Relaxed structures: Pb2Sn2STe3

In Pb2Sn2STe3, every Pb atom was replaced by Mg, Ge or Cd. Each began in the structure of Pb2Sn2STe3, and the atoms and the lattice relaxed within its symmetry.

Pb2Sn2STe3 (P4mm), unstable to distortion according to a learned potential, relaxed in PBEsol (VASP):
{"group": "P4mm", "cell": {"a": 4.44, "c": 12.523}, "sites": [["Pb", "1a", 0, 0, 0.7457], ["Pb", "1b", 0.5, 0.5, 0.0005], ["S", "1a", 0, 0, 0.4903], ["Sn", "1a", 0, 0, 0.2753], ["Sn", "1b", 0.5, 0.5, 0.4975], ["Te", "1a", 0, 0, 0.9971], ["Te", "1b", 0.5, 0.5, 0.2519], ["Te", "1b", 0.5, 0.5, 0.7417]]}

Pb2Sn2STe3 (P4mm), unstable to distortion according to a learned potential, relaxed in LAK (VASP):
{"group": "P4mm", "cell": {"a": 4.608, "c": 13.434}, "sites": [["Pb", "1a", 0, 0, 0.7531], ["Pb", "1b", 0.5, 0.5, 0.019], ["S", "1a", 0, 0, 0.4818], ["Sn", "1a", 0, 0, 0.2865], ["Sn", "1b", 0.5, 0.5, 0.5023], ["Te", "1a", 0, 0, 0.9828], ["Te", "1b", 0.5, 0.5, 0.2498], ["Te", "1b", 0.5, 0.5, 0.7246]]}

Mg2Sn2STe3 (P4mm), unstable to distortion according to a learned potential, relaxed in PBEsol (VASP):
{"group": "P4mm", "cell": {"a": 4.241, "c": 11.982}, "sites": [["Mg", "1a", 0, 0, 0.7268], ["Mg", "1b", 0.5, 0.5, 0.0007], ["S", "1a", 0, 0, 0.5155], ["Sn", "1a", 0, 0, 0.2504], ["Sn", "1b", 0.5, 0.5, 0.5074], ["Te", "1a", 0, 0, 0.9945], ["Te", "1b", 0.5, 0.5, 0.2445], ["Te", "1b", 0.5, 0.5, 0.7602]]}

Mg2Sn2STe3 (P4mm), unstable to distortion according to a learned potential, relaxed in LAK (VASP):
{"group": "P4mm", "cell": {"a": 4.362, "c": 12.554}, "sites": [["Mg", "1a", 0, 0, 0.7314], ["Mg", "1b", 0.5, 0.5, 0.9996], ["S", "1a", 0, 0, 0.5368], ["Sn", "1a", 0, 0, 0.2313], ["Sn", "1b", 0.5, 0.5, 0.5196], ["Te", "1a", 0, 0, 0.9892], ["Te", "1b", 0.5, 0.5, 0.2317], ["Te", "1b", 0.5, 0.5, 0.7605]]}

Ge2Sn2STe3 (P4mm), unstable to distortion according to a learned potential, relaxed in PBEsol (VASP):
{"group": "P4mm", "cell": {"a": 4.227, "c": 12.084}, "sites": [["Ge", "1a", 0, 0, 0.7585], ["Ge", "1b", 0.5, 0.5, 0.9992], ["S", "1a", 0, 0, 0.4948], ["Sn", "1a", 0, 0, 0.274], ["Sn", "1b", 0.5, 0.5, 0.504], ["Te", "1a", 0, 0, 0.9885], ["Te", "1b", 0.5, 0.5, 0.2316], ["Te", "1b", 0.5, 0.5, 0.7494]]}

Ge2Sn2STe3 (P4mm), unstable to distortion according to a learned potential, relaxed in LAK (VASP):
{"group": "P4mm", "cell": {"a": 4.386, "c": 12.898}, "sites": [["Ge", "1a", 0, 0, 0.767], ["Ge", "1b", 0.5, 0.5, 0.013], ["S", "1a", 0, 0, 0.4824], ["Sn", "1a", 0, 0, 0.2794], ["Sn", "1b", 0.5, 0.5, 0.5095], ["Te", "1a", 0, 0, 0.9819], ["Te", "1b", 0.5, 0.5, 0.2281], ["Te", "1b", 0.5, 0.5, 0.7387]]}

Cd2Sn2STe3 (P4mm), unstable to distortion according to a learned potential, relaxed in PBEsol (VASP):
{"group": "P4mm", "cell": {"a": 4.226, "c": 12.313}, "sites": [["Cd", "1a", 0, 0, 0.7575], ["Cd", "1b", 0.5, 0.5, 0.9941], ["S", "1a", 0, 0, 0.4915], ["Sn", "1a", 0, 0, 0.273], ["Sn", "1b", 0.5, 0.5, 0.4994], ["Te", "1a", 0, 0, 0.9976], ["Te", "1b", 0.5, 0.5, 0.2425], ["Te", "1b", 0.5, 0.5, 0.7444]]}

Cd2Sn2STe3 (P4mm), unstable to distortion according to a learned potential, relaxed in LAK (VASP):
{"group": "P4mm", "cell": {"a": 4.32, "c": 13.714}, "sites": [["Cd", "1a", 0, 0, 0.7711], ["Cd", "1b", 0.5, 0.5, 0.022], ["S", "1a", 0, 0, 0.4742], ["Sn", "1a", 0, 0, 0.2844], ["Sn", "1b", 0.5, 0.5, 0.5017], ["Te", "1a", 0, 0, 0.9828], ["Te", "1b", 0.5, 0.5, 0.2434], ["Te", "1b", 0.5, 0.5, 0.7204]]}

Cd2Sn2STe3 (P4mm), held on the lattice of Pb2Sn2STe3, relaxed in r2SCAN (VASP):
{"group": "P4mm", "cell": {"a": 4.496, "c": 12.883}, "sites": [["Cd", "1a", 0, 0, 0.7651], ["Cd", "1b", 0.5, 0.5, 0.0118], ["S", "1a", 0, 0, 0.481], ["Sn", "1a", 0, 0, 0.2775], ["Sn", "1b", 0.5, 0.5, 0.5006], ["Te", "1a", 0, 0, 0.9861], ["Te", "1b", 0.5, 0.5, 0.2436], ["Te", "1b", 0.5, 0.5, 0.7344]]}

Cd2Sn2STe3 (P4mm), held on the lattice of Pb2Sn2STe3, relaxed in PBEsol (VASP):
{"group": "P4mm", "cell": {"a": 4.432, "c": 12.555}, "sites": [["Cd", "1a", 0, 0, 0.7638], ["Cd", "1b", 0.5, 0.5, 0.9975], ["S", "1a", 0, 0, 0.4852], ["Sn", "1a", 0, 0, 0.2735], ["Sn", "1b", 0.5, 0.5, 0.4981], ["Te", "1a", 0, 0, 0.9932], ["Te", "1b", 0.5, 0.5, 0.2435], ["Te", "1b", 0.5, 0.5, 0.7451]]}

Cd2Sn2STe3 (P4mm), held on the lattice of Pb2Sn2STe3, relaxed in LAK (VASP):
{"group": "P4mm", "cell": {"a": 4.604, "c": 13.477}, "sites": [["Cd", "1a", 0, 0, 0.767], ["Cd", "1b", 0.5, 0.5, 0.024], ["S", "1a", 0, 0, 0.4756], ["Sn", "1a", 0, 0, 0.2825], ["Sn", "1b", 0.5, 0.5, 0.5031], ["Te", "1a", 0, 0, 0.9805], ["Te", "1b", 0.5, 0.5, 0.2433], ["Te", "1b", 0.5, 0.5, 0.724]]}
